Relaxed structures: Ag3PS4

In Ag3PS4, every Ag atom was replaced by Cu or Au. Each began in the structure of Ag3PS4, and the atoms and the lattice relaxed within its symmetry.

Ag3PS4 (Pmn21), relaxed in PBEsol (GPAW):
{"group": "Pmn2_1", "cell": {"a": 7.554, "b": 6.778, "c": 6.466}, "sites": [["Ag", "2a", 0, 0.3587, 0.8884], ["Ag", "4b", 0.2313, 0.1912, 0.4264], ["P", "2a", 0, 0.6882, 0.4046], ["S", "2a", 0, 0.4079, 0.2772], ["S", "2a", 0, 0.6917, 0.7233], ["S", "4b", 0.225, 0.8377, 0.3033]]}

Cu3PS4 (Pmn21), relaxed in PBEsol (GPAW):
{"group": "Pmn2_1", "cell": {"a": 7.185, "b": 6.26, "c": 6.011}, "sites": [["Cu", "2a", 0, 0.3483, 0.9063], ["Cu", "4b", 0.2467, 0.1756, 0.415], ["P", "2a", 0, 0.6742, 0.4045], ["S", "2a", 0, 0.3617, 0.2825], ["S", "2a", 0, 0.6787, 0.7524], ["S", "4b", 0.2395, 0.8336, 0.2886]]}

Au3PS4 (Pmn21), held on the lattice of Ag3PS4, relaxed in PBEsol (GPAW):
{"group": "Pmn2_1", "cell": {"a": 7.554, "b": 6.778, "c": 6.466}, "sites": [["Au", "2a", 0, 0.3448, 0.8378], ["Au", "4b", 0.2074, 0.2382, 0.4603], ["P", "2a", 0, 0.6902, 0.4067], ["S", "2a", 0, 0.4157, 0.2467], ["S", "2a", 0, 0.702, 0.7258], ["S", "4b", 0.2225, 0.8519, 0.3077]]}
